Relaxed structures: Hf3SnSe7Te

Biaxial strain was applied to Hf3SnSe7Te in the (0001) plane. Positive strain is tensile. Indices refer to the conventional cell of the ordered crystal (P3m1). The atoms and the rest of the lattice relaxed, so that the only stress is the imposed one.

Hf3SnSe7Te (P3m1), +0.8% biaxial strain in the (0001) plane, relaxed in r2SCAN+rVV10 (VASP):
{"group": "P3m1", "cell": {"a": 3.825, "c": 25.208}, "sites": [["Hf", "1a", 0, 0, 0.2578], ["Hf", "1a", 0, 0, 0.5016], ["Hf", "1a", 0, 0, 0.7454], ["Se", "1b", "1/3", "2/3", 0.3182], ["Se", "1b", "1/3", "2/3", 0.562], ["Se", "1b", "1/3", "2/3", 0.8059], ["Se", "1c", "2/3", "1/3", 0.1972], ["Se", "1c", "2/3", "1/3", 0.4411], ["Se", "1c", "2/3", "1/3", 0.685], ["Se", "1c", "2/3", "1/3", 0.9286], ["Sn", "1a", 0, 0, 0.9913], ["Te", "1b", "1/3", "2/3", 0.0658]]}

Hf3SnSe7Te (P3m1), +0.8% biaxial strain in the (0001) plane, relaxed in rev-vdW-DF2 (VASP):
{"group": "P3m1", "cell": {"a": 3.813, "c": 25.082}, "sites": [["Hf", "1a", 0, 0, 0.2582], ["Hf", "1a", 0, 0, 0.5017], ["Hf", "1a", 0, 0, 0.7452], ["Se", "1b", "1/3", "2/3", 0.3198], ["Se", "1b", "1/3", "2/3", 0.5633], ["Se", "1b", "1/3", "2/3", 0.807], ["Se", "1c", "2/3", "1/3", 0.1963], ["Se", "1c", "2/3", "1/3", 0.4399], ["Se", "1c", "2/3", "1/3", 0.6835], ["Se", "1c", "2/3", "1/3", 0.9264], ["Sn", "1a", 0, 0, 0.9906], ["Te", "1b", "1/3", "2/3", 0.068]]}

Hf3SnSe7Te (P3m1), +1.6% biaxial strain in the (0001) plane, relaxed in r2SCAN+rVV10 (VASP):
{"group": "P3m1", "cell": {"a": 3.855, "c": 25.09}, "sites": [["Hf", "1a", 0, 0, 0.2578], ["Hf", "1a", 0, 0, 0.5017], ["Hf", "1a", 0, 0, 0.7455], ["Se", "1b", "1/3", "2/3", 0.3178], ["Se", "1b", "1/3", "2/3", 0.5618], ["Se", "1b", "1/3", "2/3", 0.8057], ["Se", "1c", "2/3", "1/3", 0.1974], ["Se", "1c", "2/3", "1/3", 0.4414], ["Se", "1c", "2/3", "1/3", 0.6854], ["Se", "1c", "2/3", "1/3", 0.9287], ["Sn", "1a", 0, 0, 0.9914], ["Te", "1b", "1/3", "2/3", 0.0654]]}

Hf3SnSe7Te (P3m1), +1.6% biaxial strain in the (0001) plane, relaxed in rev-vdW-DF2 (VASP):
{"group": "P3m1", "cell": {"a": 3.843, "c": 24.99}, "sites": [["Hf", "1a", 0, 0, 0.2582], ["Hf", "1a", 0, 0, 0.5017], ["Hf", "1a", 0, 0, 0.7452], ["Se", "1b", "1/3", "2/3", 0.3195], ["Se", "1b", "1/3", "2/3", 0.563], ["Se", "1b", "1/3", "2/3", 0.8067], ["Se", "1c", "2/3", "1/3", 0.1966], ["Se", "1c", "2/3", "1/3", 0.4403], ["Se", "1c", "2/3", "1/3", 0.6839], ["Se", "1c", "2/3", "1/3", 0.9265], ["Sn", "1a", 0, 0, 0.9906], ["Te", "1b", "1/3", "2/3", 0.0677]]}

Hf3SnSe7Te (P3m1), +2.4% biaxial strain in the (0001) plane, relaxed in r2SCAN+rVV10 (VASP):
{"group": "P3m1", "cell": {"a": 3.885, "c": 24.967}, "sites": [["Hf", "1a", 0, 0, 0.2576], ["Hf", "1a", 0, 0, 0.5017], ["Hf", "1a", 0, 0, 0.7457], ["Se", "1b", "1/3", "2/3", 0.3174], ["Se", "1b", "1/3", "2/3", 0.5615], ["Se", "1b", "1/3", "2/3", 0.8056], ["Se", "1c", "2/3", "1/3", 0.1975], ["Se", "1c", "2/3", "1/3", 0.4417], ["Se", "1c", "2/3", "1/3", 0.6858], ["Se", "1c", "2/3", "1/3", 0.9288], ["Sn", "1a", 0, 0, 0.9915], ["Te", "1b", "1/3", "2/3", 0.065]]}

Hf3SnSe7Te (P3m1), +2.4% biaxial strain in the (0001) plane, relaxed in rev-vdW-DF2 (VASP):
{"group": "P3m1", "cell": {"a": 3.873, "c": 24.868}, "sites": [["Hf", "1a", 0, 0, 0.2582], ["Hf", "1a", 0, 0, 0.5018], ["Hf", "1a", 0, 0, 0.7453], ["Se", "1b", "1/3", "2/3", 0.3192], ["Se", "1b", "1/3", "2/3", 0.5628], ["Se", "1b", "1/3", "2/3", 0.8065], ["Se", "1c", "2/3", "1/3", 0.1968], ["Se", "1c", "2/3", "1/3", 0.4406], ["Se", "1c", "2/3", "1/3", 0.6842], ["Se", "1c", "2/3", "1/3", 0.9265], ["Sn", "1a", 0, 0, 0.9906], ["Te", "1b", "1/3", "2/3", 0.0674]]}

Hf3SnSe7Te (P3m1), +2.4% biaxial strain in the (0001) plane, other dimensions held, relaxed in r2SCAN+rVV10 (VASP):
{"group": "P3m1", "cell": {"a": 3.885, "c": 25.329}, "sites": [["Hf", "1a", 0, 0, 0.2577], ["Hf", "1a", 0, 0, 0.5018], ["Hf", "1a", 0, 0, 0.7457], ["Se", "1b", "1/3", "2/3", 0.3168], ["Se", "1b", "1/3", "2/3", 0.5609], ["Se", "1b", "1/3", "2/3", 0.8048], ["Se", "1c", "2/3", "1/3", 0.1984], ["Se", "1c", "2/3", "1/3", 0.4426], ["Se", "1c", "2/3", "1/3", 0.6865], ["Se", "1c", "2/3", "1/3", 0.9295], ["Sn", "1a", 0, 0, 0.9914], ["Te", "1b", "1/3", "2/3", 0.0641]]}

Hf3SnSe7Te (P3m1), +2.4% biaxial strain in the (0001) plane, other dimensions held, relaxed in rev-vdW-DF2 (VASP):
{"group": "P3m1", "cell": {"a": 3.873, "c": 25.185}, "sites": [["Hf", "1a", 0, 0, 0.2583], ["Hf", "1a", 0, 0, 0.5017], ["Hf", "1a", 0, 0, 0.7451], ["Se", "1b", "1/3", "2/3", 0.3186], ["Se", "1b", "1/3", "2/3", 0.562], ["Se", "1b", "1/3", "2/3", 0.8056], ["Se", "1c", "2/3", "1/3", 0.1977], ["Se", "1c", "2/3", "1/3", 0.4412], ["Se", "1c", "2/3", "1/3", 0.6847], ["Se", "1c", "2/3", "1/3", 0.9274], ["Sn", "1a", 0, 0, 0.9908], ["Te", "1b", "1/3", "2/3", 0.0669]]}
